Computed properties of BaSrPb2Br2 (R-3m)

BaSrPb2Br2 was modelled from BaPbI (R-3m) by replacing I by Br, then making a 2 + 2 superlattice of Ba and Sr (0001) planes (on the ordered crystal's own axes).

Method
The geometry is from PBEsol (Quantum ESPRESSO, 40 Ry cutoff) under symmetry constraints. Values from the machine-learned potential SevenNet-l3i5 and r2SCAN (VASP) follow a separate relaxation.

Computing times, on virtual CPUs of a shared AMD EPYC server
Method | k-points | One run
PBEsol (Quantum ESPRESSO) | 6×6×6 | 7.4 min on 8 CPUs
r2SCAN (VASP) | 6×6×6 | not given
HSE06 (VASP) | 3×3×3 | not given
SevenNet-l3i5 | n/a | under 1 s on 1 CPU
One run is the wall time to compute the 12-atom cell from scratch, at fixed geometry with those k-points, plus any analysis of its bands, orbitals and charges, which differs between methods. Semilocal runs correct the energies, forces and stresses of HSE06 (VASP) for a coarse k-mesh, and a single run's time leaves them out.

The formation energy's elemental references include the Br2 molecule.

Structure
The crystal is trigonal (R-3m). Its primitive cell in fractional coordinates:
a, b, c = 4.917, 4.917, 20.19 Å; α, β, γ = 96.99°, 83.01°, 120°
Br 0.8988 0.1012 0.3037
Br 0.3982 0.6018 0.8054
Br 0.6012 0.3988 0.1963
Br 0.1018 0.8982 0.6946
Sr 0.9543 0.0457 0.137
Sr 0.5457 0.4543 0.363
Ba 0.4585 0.5415 0.6244
Ba 0.0415 0.9585 0.8756
Pb 0.3197 0.6803 0.0408
Pb 0.8259 0.1741 0.5224
Pb 0.1803 0.8197 0.4592
Pb 0.6741 0.3259 0.9776

Properties
Property | PBEsol | SevenNet-l3i5 | r2SCAN
Formation energy (eV/atom) | −1.343 | −1.304 | −1.542
Volume per atom (Å³) | 34.87 | 37.50 | 36.51
Bulk modulus (GPa) | n/a | 24 | n/a

It has no band gap in PBEsol.

Stability
At 0 K, SevenNet-l3i5 finds a vibration that is very soft or unstable.